Relaxed structures: TiPt3Te8

In TiPt3Te8, one Pt atom in 12 (site 1 of 2) was replaced by Rh or Sb. All runs used one cell of 48 atoms, in which the atoms and the lattice relaxed.

TiPt3Te8 (P-3m1), relaxed in r2SCAN+D3(BJ):
{"group": "P-3m1", "cell": {"a": 3.996, "c": 22.295}, "sites": [["Pt", "1b", 0, 0, 0.5], ["Pt", "2c", 0, 0, 0.2609], ["Te", "2d", "1/3", "2/3", 0.1986], ["Te", "2d", "1/3", "2/3", 0.4381], ["Te", "2d", "1/3", "2/3", 0.678], ["Te", "2d", "1/3", "2/3", 0.9284], ["Ti", "1a", 0, 0, 0]]}

TiPt3Te8 (P-3m1), relaxed in rVV10:
{"group": "P-3m1", "cell": {"a": 4.074, "c": 22.743}, "sites": [["Pt", "1b", 0, 0, 0.5], ["Pt", "2c", 0, 0, 0.2586], ["Te", "2d", "1/3", "2/3", 0.0708], ["Te", "2d", "1/3", "2/3", 0.3202], ["Te", "2d", "1/3", "2/3", 0.5622], ["Te", "2d", "1/3", "2/3", 0.8038], ["Ti", "1a", 0, 0, 0]]}

TiPt3Te8 (P-3m1), relaxed in HSE06+D3(BJ):
{"group": "P-3m1", "cell": {"a": 3.948, "c": 21.145}, "sites": [["Pt", "1b", 0, 0, 0.5], ["Pt", "2c", 0, 0, 0.2611], ["Te", "2d", "1/3", "2/3", 0.1962], ["Te", "2d", "1/3", "2/3", 0.4358], ["Te", "2d", "1/3", "2/3", 0.6755], ["Te", "2d", "1/3", "2/3", 0.9252], ["Ti", "1a", 0, 0, 0]]}

Rh substituting for Pt (site 1 of 2) in TiPt3Te8 (P-3m1), 1 in 12, relaxed in r2SCAN+D3(BJ):
{"group": "P3m1", "cell": {"a": 7.984, "c": 22.277}, "sites": [["Pt", "1a", 0, 0, 0.4996], ["Pt", "1a", 0, 0, 0.7391], ["Pt", "3d", 0.0002, 0.5001, 0.2613], ["Pt", "3d", 0.0002, 0.5001, 0.4995], ["Pt", "3d", 0.5, 0, 0.7391], ["Rh", "1a", 0, 0, 0.2615], ["Te", "1b", "1/3", "2/3", 0.1999], ["Te", "1b", "1/3", "2/3", 0.4374], ["Te", "1b", "1/3", "2/3", 0.6779], ["Te", "1b", "1/3", "2/3", 0.9285], ["Te", "1c", "2/3", "1/3", 0.0715], ["Te", "1c", "2/3", "1/3", 0.3213], ["Te", "1c", "2/3", "1/3", 0.5614], ["Te", "1c", "2/3", "1/3", 0.8014], ["Te", "3d", 0.1643, 0.3287, 0.3217], ["Te", "3d", 0.1666, 0.3332, 0.072], ["Te", "3d", 0.1667, 0.3333, 0.8014], ["Te", "3d", 0.1668, 0.3336, 0.5613], ["Te", "3d", 0.3283, 0.1642, 0.1998], ["Te", "3d", 0.3331, 0.1665, 0.4375], ["Te", "3d", 0.3331, 0.1666, 0.9284], ["Te", "3d", 0.3334, 0.1667, 0.6779], ["Ti", "1a", 0, 0, 0.0002], ["Ti", "3d", 0.5002, 0.0004, 0.0002]]}

Rh substituting for Pt (site 1 of 2) in TiPt3Te8 (P-3m1), 1 in 12, relaxed in rVV10:
{"group": "P3m1", "cell": {"a": 8.14, "c": 22.726}, "sites": [["Pt", "1a", 0, 0, 0.4996], ["Pt", "1a", 0, 0, 0.7413], ["Pt", "3d", 0.0002, 0.5001, 0.2589], ["Pt", "3d", 0.0004, 0.5002, 0.4995], ["Pt", "3d", 0.5, 0, 0.7413], ["Rh", "1a", 0, 0, 0.2592], ["Te", "1b", "1/3", "2/3", 0.1973], ["Te", "1b", "1/3", "2/3", 0.4371], ["Te", "1b", "1/3", "2/3", 0.6796], ["Te", "1b", "1/3", "2/3", 0.9294], ["Te", "1c", "2/3", "1/3", 0.071], ["Te", "1c", "2/3", "1/3", 0.3195], ["Te", "1c", "2/3", "1/3", 0.5618], ["Te", "1c", "2/3", "1/3", 0.8038], ["Te", "3d", 0.1642, 0.3284, 0.3199], ["Te", "3d", 0.1666, 0.3332, 0.0714], ["Te", "3d", 0.1667, 0.3334, 0.8038], ["Te", "3d", 0.1668, 0.3336, 0.5617], ["Te", "3d", 0.3278, 0.1639, 0.1973], ["Te", "3d", 0.3331, 0.1665, 0.4372], ["Te", "3d", 0.3331, 0.1665, 0.9293], ["Te", "3d", 0.3334, 0.1667, 0.6796], ["Ti", "1a", 0, 0, 0.0003], ["Ti", "3d", 0.5003, 0.0006, 0.0002]]}

Rh substituting for Pt (site 1 of 2) in TiPt3Te8 (P-3m1), 1 in 12, relaxed in HSE06+D3(BJ):
{"group": "P3m1", "cell": {"a": 7.884, "c": 21.171}, "sites": [["Pt", "1a", 0, 0, 0.5], ["Pt", "1a", 0, 0, 0.7389], ["Pt", "3d", 0, 0.5, 0.7389], ["Pt", "3d", 0.0001, 0.5001, 0.5], ["Pt", "3d", 0.0002, 0.5001, 0.2614], ["Rh", "1a", 0, 0, 0.2615], ["Te", "1b", "1/3", "2/3", 0.1974], ["Te", "1b", "1/3", "2/3", 0.4354], ["Te", "1b", "1/3", "2/3", 0.6755], ["Te", "1b", "1/3", "2/3", 0.925], ["Te", "1c", "2/3", "1/3", 0.0743], ["Te", "1c", "2/3", "1/3", 0.3237], ["Te", "1c", "2/3", "1/3", 0.5641], ["Te", "1c", "2/3", "1/3", 0.8037], ["Te", "3d", 0.1642, 0.3284, 0.3239], ["Te", "3d", 0.1666, 0.3332, 0.0748], ["Te", "3d", 0.1667, 0.3333, 0.8037], ["Te", "3d", 0.1668, 0.3336, 0.5639], ["Te", "3d", 0.3282, 0.1641, 0.1975], ["Te", "3d", 0.3331, 0.1666, 0.925], ["Te", "3d", 0.3332, 0.1666, 0.4356], ["Te", "3d", 0.3334, 0.1667, 0.6755], ["Ti", "1a", 0, 0, 0.9999], ["Ti", "3d", 0.5002, 0.0005, 0.9999]]}

Sb substituting for Pt (site 1 of 2) in TiPt3Te8 (P-3m1), 1 in 12, relaxed in r2SCAN+D3(BJ):
{"group": "P3m1", "cell": {"a": 7.992, "c": 22.749}, "sites": [["Pt", "1a", 0, 0, 0.5033], ["Pt", "1a", 0, 0, 0.7385], ["Pt", "3d", 0.0003, 0.5001, 0.7387], ["Pt", "3d", 0.5, 0.0001, 0.2636], ["Pt", "3d", 0.5012, 0.0023, 0.5047], ["Sb", "1a", 0, 0, 0.2588], ["Te", "1b", "1/3", "2/3", 0.202], ["Te", "1b", "1/3", "2/3", 0.4436], ["Te", "1b", "1/3", "2/3", 0.6786], ["Te", "1b", "1/3", "2/3", 0.9232], ["Te", "1c", "2/3", "1/3", 0.0612], ["Te", "1c", "2/3", "1/3", 0.3243], ["Te", "1c", "2/3", "1/3", 0.5661], ["Te", "1c", "2/3", "1/3", 0.7995], ["Te", "3d", 0.1663, 0.3327, 0.7996], ["Te", "3d", 0.1666, 0.3331, 0.5641], ["Te", "3d", 0.1673, 0.3345, 0.0656], ["Te", "3d", 0.1772, 0.3543, 0.3302], ["Te", "3d", 0.3317, 0.1658, 0.9246], ["Te", "3d", 0.3339, 0.1669, 0.6787], ["Te", "3d", 0.3347, 0.1674, 0.4429], ["Te", "3d", 0.3642, 0.1821, 0.1948], ["Ti", "1a", 0, 0, 0.9958], ["Ti", "3d", 0.0022, 0.5011, 0.9943]]}

Sb substituting for Pt (site 1 of 2) in TiPt3Te8 (P-3m1), 1 in 12, relaxed in rVV10:
{"group": "P3m1", "cell": {"a": 8.154, "c": 23.093}, "sites": [["Pt", "1a", 0, 0, 0.5026], ["Pt", "1a", 0, 0, 0.7408], ["Pt", "3d", 0.0002, 0.5001, 0.7411], ["Pt", "3d", 0.5001, 0.0001, 0.2609], ["Pt", "3d", 0.5011, 0.0022, 0.5041], ["Sb", "1a", 0, 0, 0.2564], ["Te", "1b", "1/3", "2/3", 0.199], ["Te", "1b", "1/3", "2/3", 0.4426], ["Te", "1b", "1/3", "2/3", 0.6803], ["Te", "1b", "1/3", "2/3", 0.9244], ["Te", "1c", "2/3", "1/3", 0.0611], ["Te", "1c", "2/3", "1/3", 0.322], ["Te", "1c", "2/3", "1/3", 0.5662], ["Te", "1c", "2/3", "1/3", 0.8024], ["Te", "3d", 0.1663, 0.3326, 0.8024], ["Te", "3d", 0.1666, 0.3331, 0.564], ["Te", "3d", 0.1673, 0.3346, 0.0662], ["Te", "3d", 0.1777, 0.3554, 0.3284], ["Te", "3d", 0.3315, 0.1658, 0.926], ["Te", "3d", 0.3341, 0.167, 0.6804], ["Te", "3d", 0.3348, 0.1674, 0.4416], ["Te", "3d", 0.3638, 0.1819, 0.1916], ["Ti", "1a", 0, 0, 0.9968], ["Ti", "3d", 0.003, 0.5015, 0.9952]]}

Sb substituting for Pt (site 1 of 2) in TiPt3Te8 (P-3m1), 1 in 12, relaxed in HSE06+D3(BJ):
{"group": "P3m1", "cell": {"a": 7.893, "c": 21.578}, "sites": [["Pt", "1a", 0, 0, 0.5032], ["Pt", "1a", 0, 0, 0.7389], ["Pt", "3d", 0.0003, 0.5001, 0.7391], ["Pt", "3d", 0.5002, 0.0003, 0.2629], ["Pt", "3d", 0.5015, 0.0031, 0.5048], ["Sb", "1a", 0, 0, 0.2568], ["Te", "1b", "1/3", "2/3", 0.1987], ["Te", "1b", "1/3", "2/3", 0.4418], ["Te", "1b", "1/3", "2/3", 0.6765], ["Te", "1b", "1/3", "2/3", 0.9202], ["Te", "1c", "2/3", "1/3", 0.0632], ["Te", "1c", "2/3", "1/3", 0.3264], ["Te", "1c", "2/3", "1/3", 0.5685], ["Te", "1c", "2/3", "1/3", 0.8024], ["Te", "3d", 0.1663, 0.3326, 0.8024], ["Te", "3d", 0.1665, 0.3331, 0.5666], ["Te", "3d", 0.1674, 0.3349, 0.0699], ["Te", "3d", 0.1759, 0.3518, 0.3318], ["Te", "3d", 0.3311, 0.1655, 0.9221], ["Te", "3d", 0.3336, 0.1668, 0.6766], ["Te", "3d", 0.3348, 0.1674, 0.4403], ["Te", "3d", 0.3651, 0.1825, 0.1912], ["Ti", "1a", 0, 0, 0.9968], ["Ti", "3d", 0.0037, 0.5018, 0.9947]]}
